Computed properties of Ga2Al3P2N3 (R3m)

Ga2Al3P2N3 was modelled from Ga2Al3P2Sb3 (R3m; itself made from AlSb by substitution) by replacing Sb by N.

How was it computed?
Structure relaxed by r2SCAN in our DFT code. Relaxed separately: the hybrid HSE06 (our DFT code) and PBEsol (our DFT code).

Computing times, on virtual CPUs of a shared AMD EPYC server
Method | k-points | One run
r2SCAN (our DFT code) | 11×11×11 | 2.7 min on 1 CPU
PBEsol (our DFT code) | 11×11×11 | 64 s on 1 CPU
r2SCAN+SOC (our DFT code) | 11×11×11 | 3.5 min on 2 CPUs
mTASK (VASP) | 11×11×11 | not given
HSE06 (our DFT code) | 10×10×10 | 54 s on 16 CPUs
One run is the wall time to compute the 10-atom cell from scratch, at fixed geometry with those k-points, plus any analysis of its bands, orbitals and charges, which differs between methods.

The formation energy's elemental references include orthorhombic P. The hardness isn't simulated, but is estimated as 0.151 times the shear modulus, by Teter's empirical rule. In tests on known covalent crystals, that was typically within 20% of the measured hardness, and at times 50% off. It leaves out the hardening of real samples by alloying, dopants and other defects. HSE06 tends to make a metal's bands too wide and its moments too large, so a GGA is often nearer to measurement.

Where are the atoms?
The crystal is trigonal (R3m). Its primitive cell in fractional coordinates:
a, b, c = 3.415, 3.415, 14.312 Å; α, β, γ = 96.85°, 90°, 120°
Al 0.9996 0.9993 0.9989
Al 0.3903 0.7806 0.1709
Al 0.195 0.3899 0.5849
P 0.7485 0.497 0.2455
P 0.5532 0.1065 0.6597
Ga 0.8032 0.6063 0.4095
Ga 0.6079 0.2158 0.8238
N 0.3459 0.6918 0.0377
N 0.1508 0.3016 0.4523
N 0.9556 0.9112 0.8668

What does the calculation predict?
Formation energy (eV/atom): r2SCAN gives −0.641, HSE06 gives −0.571, PBEsol gives −0.544
Volume per atom (Å³): r2SCAN gives 14.32, HSE06 gives 14.28, PBEsol gives 14.27
Bulk modulus (GPa): PBEsol gives 123
Vickers hardness estimate (GPa): PBEsol gives 9.1

It has no band gap in r2SCAN, and the states at the Fermi level are mainly P p. It has none in HSE06 either.

What is known of its stability?
At 0 K, PBEsol finds no imaginary vibration at the zone centre.